TaVS5 (Cmmm)

TaVS5 was built from TaNbO5 (Cmmm; itself made from Ta2O5 by substitution) by replacing Nb by V, then replacing O by S.

Our DFT code relaxed the cell in r2SCAN, with our DFT code's soft PAW datasets, plane waves to 500 eV, Gaussian smearing of 0.1 eV. That geometry also served for LDA (VASP). A copy was also relaxed with PBEsol (our DFT code) and the machine-learned potential PET-MAD-S 1.6.

Computing times, on virtual CPUs of a shared Intel Xeon (Granite Rapids) server
Method | k-points | One run
r2SCAN (our DFT code) | 4×4×4 | 2.6 min on 1 CPU
r2SCAN (VASP) | 4×4×4 | not given
PBEsol (our DFT code) | 4×4×4 | 77 s on 1 CPU
LDA (VASP) | 4×4×4 | not given
LAK (VASP) | 4×4×4 | not given
PET-MAD-S 1.6 | n/a | under 1 s on 1 CPU
One run is the wall time to compute the 14-atom cell from scratch, at fixed geometry with those k-points, plus any analysis of its bands, orbitals and charges, which differs between methods.

A machine-learned potential finds that this structure, once disturbed, distorts and gains at least 178 meV per atom. The density of states is a broadened average over interpolated bands, and can be 20% or more from the value at the Fermi level itself. The formation energy's elemental references include the S8 molecule.

The crystal is orthorhombic (Cmmm). Its primitive cell in POSCAR format:
TaVS5
1.0
4.5021 -5.5286 0
4.5021 5.5286 0
0 0 8.8862
S V Ta
10 2 2
Direct
0 0 0
0 0.5 0
0.5 0 0
0.7451 0.2549 0.2564
0.2549 0.7451 0.2564
0.5 0.5 0.5
0.5 0 0.5
0 0.5 0.5
0.2549 0.7451 0.7436
0.7451 0.2549 0.7436
0.6957 0.3043 0.5
0.3043 0.6957 0.5
0.2041 0.7959 0
0.7959 0.2041 0

At 0 K, PBEsol finds it unstable, with imaginary vibration at the zone centre (down to 146i cm⁻¹).

Formation energy (eV/atom): r2SCAN gives −0.515, PBEsol gives −0.413
Volume per atom (Å³): r2SCAN gives 31.60, PBEsol gives 31.06, PET-MAD-S 1.6 gives 31.62
Density of states within 0.4 eV of E_F (states/eV per atom): r2SCAN gives 0.55, PBEsol gives 0.58, LDA gives 0.60

It has no band gap in r2SCAN, and the states at the Fermi level are mainly S p and V d.